Tetragonal BaZn2PtAu from first principles

This crystal was built from BaMg2PtAu (I4mm) by replacing Mg by Zn.

Method
r2SCAN: meta-GGA DFT (our DFT code), gave the structure
HSE06: hybrid DFT (our DFT code), relaxed for itself

Computing times, on virtual CPUs of a shared AMD EPYC server
Method | k-points | One run
r2SCAN (our DFT code) | 9×9×9 | 76 s on 1 CPU
r2SCAN+SOC (our DFT code) | 9×9×9 | 2.6 min on 1 CPU
rMS-RPBEl (VASP) | 9×9×9 | not given
HSE06 (our DFT code) | 7×7×7 | 2 min on 4 CPUs
One run is the wall time to compute the 5-atom cell from scratch, at fixed geometry with those k-points, plus any analysis of its bands, orbitals and charges, which differs between methods.

The plasma energy is the unscreened one, from the bands' slopes on the Fermi surface, which was sampled on a fine grid of its own, and not on the k-mesh. It is not the plasmon's energy, which is shifted by transitions between bands. Among metals that have been measured, Drude fits to optical data mostly come within 10% of such values for simple and noble metals. They are up to about 40% lower for transition metals and their compounds, and lower still for strongly correlated ones. The mean over directions is a root mean square. Spin-orbit coupling can matter with Au and Pt: in tests on metals with 5d elements, it lowered the plasma energy by 5% typically and 17% at most. The resistivity is only the part that phonons cause in a perfect, ordered crystal, by the Boltzmann equation with harmonic phonons and no thermal expansion. In tests, half of 74 compounds measured 1.1 to 2 times r2SCAN's value, or 1.2 to 2.1 times PBEsol's, in part from their defects. A quarter measured more, carbides often several times as much, and a few about a third less than was computed. Spin-orbit coupling is left out, and can matter with Au or Pt: in tests with Ta, W, Re, Ir and Pt, leaving it out put the resistivity 4 to 36% low. The mean over directions is the inverse of the mean conductivity, and is near a polycrystal's value. HSE06 tends to make a metal's bands too wide and its moments too large, so a GGA is often nearer to measurement.

Structure
The crystal is tetragonal (I4mm). Its primitive cell in extended XYZ format, in Å:
5
Lattice="-4.4124 0 0 0 4.4124 0 2.2062 -2.2062 -5.6153" pbc="T T T"
Zn -2.206 0 -2.914
Zn 0 2.206 -2.914
Ba 0 0 -0.022
Pt 0 0 -4.203
Au -2.206 2.206 -1.406

Properties
Property | r2SCAN | HSE06
Formation energy (eV/atom) | −0.624 | −0.595
Volume per atom (Å³) | 21.87 | 22.45
Resistivity from phonons at 300 K (mean over directions), in μΩ cm | 21.6 | n/a
Drude plasma energy (mean over directions), in eV | 5.15 | n/a

It has no band gap in r2SCAN. It has none in HSE06 either.

Stability
At 0 K, r2SCAN finds no imaginary vibration in a supercell of 135 atoms.